Mg2Y3In (Cmmm)

This crystal was built from Mg2La3In (Cmmm) by replacing La by Y.

We optimised the atoms and lattice with plane-wave PBEsol in VASP, keeping the symmetry. For comparison we relaxed it with the machine-learned potential MACE-MPA-0.

Computing times, on virtual CPUs of a shared Intel Xeon server
Method | k-points | One run
PBEsol (VASP) | 7×7×9 | 57 s on 8 CPUs
MACE-MPA-0 | n/a | under 1 s on 1 CPU
One run is the wall time to compute the 6-atom cell from scratch, at fixed geometry with those k-points, plus any analysis of its bands, orbitals and charges, which differs between methods.

The density of states is a broadened average over interpolated bands, and can be 20% or more from the value at the Fermi level itself.

data_Mg2Y3In
_symmetry_space_group_name_H-M 'Cmmm'
_symmetry_Int_Tables_number 65
_cell_length_a 5.258
_cell_length_b 15.879
_cell_length_c 3.747
_cell_angle_alpha 90
_cell_angle_beta 90
_cell_angle_gamma 90
loop_
_atom_site_label
_atom_site_fract_x
_atom_site_fract_y
_atom_site_fract_z
Mg1 0 0.1708 0.5
In1 0 0.5 0.5
Y1 0 0 0
Y2 0 0.3347 0

Formation energy (eV/atom): PBEsol gives −0.283, MACE-MPA-0 gives −0.269
Volume per atom (Å³): PBEsol gives 26.07, MACE-MPA-0 gives 27.15
Bulk modulus (GPa): MACE-MPA-0 gives 49
Density of states at E_F (states/eV per atom): PBEsol gives 0.93

It has no band gap in PBEsol, and the states at the Fermi level are mainly Y d.

At 0 K, MACE-MPA-0 finds no imaginary vibration in a supercell of 12 atoms.